Trigonal VZr2S6 from first principles

VZr2S6 was derived from HfZr2S6 (P-31m; itself made from ZrS2 by substitution) by replacing Hf by V.

Method
r2SCAN+D3(BJ): meta-GGA DFT (our DFT code), gave the structure
rVV10: plane-wave DFT (our DFT code), relaxed for itself
MS-B86bl: meta-GGA DFT (VASP), at the r2SCAN+D3(BJ) geometry

Computing times, on virtual CPUs of a shared AMD EPYC server
Method | k-points | One run
r2SCAN+D3(BJ) (our DFT code) | 6×6×6 | 92 s on 1 CPU
rVV10 (our DFT code) | 6×6×6 | 54 s on 1 CPU
MS-B86bl (VASP) | 6×6×6 | not given
r2SCAN+D3(BJ)-ATM (our DFT code) | 6×6×6 | 65 s on 1 CPU
PBEsol+DMFT (w2dynamics) | 6×6×6 | not given
One run is the wall time to compute the 9-atom cell from scratch, at fixed geometry with those k-points, plus any analysis of its bands, orbitals and charges, which differs between methods. DMFT's k-points and times are for primitive cells, which can have fewer atoms, and one run covers its bands and all the iterations of its loop.

r2SCAN+D3(BJ) tends to overstate a metal's moments. The formation energy's elemental references include the S8 molecule. MS-B86bl is a meta-GGA “made simple”, meant for molecules on metals. Bulk VZr2S6 was computed with parallel spins. At its relaxed geometry under rVV10, the lower of two antiparallel starts ends about 30 meV per magnetic atom higher, and no other order was tried.

Structure
The crystal is trigonal (P-31m). Its primitive cell in POSCAR format:
VZr2S6
1.0
6.1591 0 0
-3.0795 5.3339 0
0 0 5.7587
S Zr V
6 2 1
Direct
0.3163 0.3163 0.7522
0 0.3163 0.2478
0 0.6837 0.7522
0.6837 0.6837 0.2478
0.6837 0 0.7522
0.3163 0 0.2478
0.6667 0.3333 0
0.3333 0.6667 0
0 0 0

Properties
Property | r2SCAN+D3(BJ) | rVV10 | MS-B86bl
Formation energy (eV/atom) | −1.552 | −1.399 | n/a
Spin moment per atom (μB) | 0.11 | 0.11 | 0.11
Volume per atom (Å³) | 21.02 | 21.34 | n/a
Bulk modulus (GPa) | n/a | 40 | n/a

It has no band gap in r2SCAN+D3(BJ), and the states at the Fermi level are mainly V d and S p. The hybrid HSE06+D3(BJ) in our DFT code has no result, as its electronic state failed the program's own checks. The hybrid HSE06+D3(BJ) in the program VASP has no result, as it failed a test of convergence. Dynamical mean-field theory (PBEsol+DMFT in w2dynamics; U = 4.9 eV and J = 0.64 eV on V d; a static U of 3 eV on S p) describes the paramagnet at 600 K. Such results depend on U and J, and some true Mott insulators stay metals. The paramagnet is a metal whose quasiparticles are damped, so its mass enhancement is rough. It has a mass enhancement of 2.0 and unscreened d moments of up to 1.1 μB.

Stability
At 0 K, r2SCAN+D3(BJ) finds it unstable, with imaginary vibration at the zone centre (down to 598i cm⁻¹).